Relaxed structures: Ti2NbCN2

One point defect at a time was put into Ti2NbCN2: Ti vacancy (next to 6 N); Nb vacancy. The perfect cell has 24 atoms. Its lattice was held, and the atoms relaxed.

A neutral Ti vacancy (next to 6 N) in Ti2NbCN2 (P3m1), 24-atom cell, relaxed in PBE (Quantum ESPRESSO):
{"group": "P3m1", "cell": {"a": 6.127, "c": 7.519}, "sites": [["C", "1a", 0, 0, 0.4916], ["C", "3d", 0.5003, 0.0006, 0.4934], ["N", "1b", "1/3", "2/3", 0.1616], ["N", "1c", "2/3", "1/3", 0.8463], ["N", "3d", 0.1727, 0.3454, 0.8381], ["N", "3d", 0.3476, 0.1738, 0.1679], ["Nb", "1b", "1/3", "2/3", 0.6545], ["Nb", "3d", 0.3259, 0.163, 0.671], ["Ti", "1c", "2/3", "1/3", 0.3394], ["Ti", "3d", 0.163, 0.3261, 0.3253], ["Ti", "3d", 0.5012, 0.0024, 0.0055]]}

A neutral Nb vacancy in Ti2NbCN2 (P3m1), 24-atom cell, relaxed in PBE (Quantum ESPRESSO):
{"group": "P3m1", "cell": {"a": 6.127, "c": 7.519}, "sites": [["C", "1c", "2/3", "1/3", 0.4929], ["C", "3d", 0.1682, 0.3364, 0.4946], ["N", "1a", 0, 0, 0.1609], ["N", "1b", "1/3", "2/3", 0.8422], ["N", "3d", 0.0024, 0.5012, 0.1631], ["N", "3d", 0.3446, 0.1723, 0.8513], ["Nb", "3d", 0.0046, 0.5023, 0.6604], ["Ti", "1b", "1/3", "2/3", 0.3183], ["Ti", "1c", "2/3", "1/3", 0.017], ["Ti", "3d", 0.1615, 0.3231, 0.9923], ["Ti", "3d", 0.3271, 0.1635, 0.3398]]}
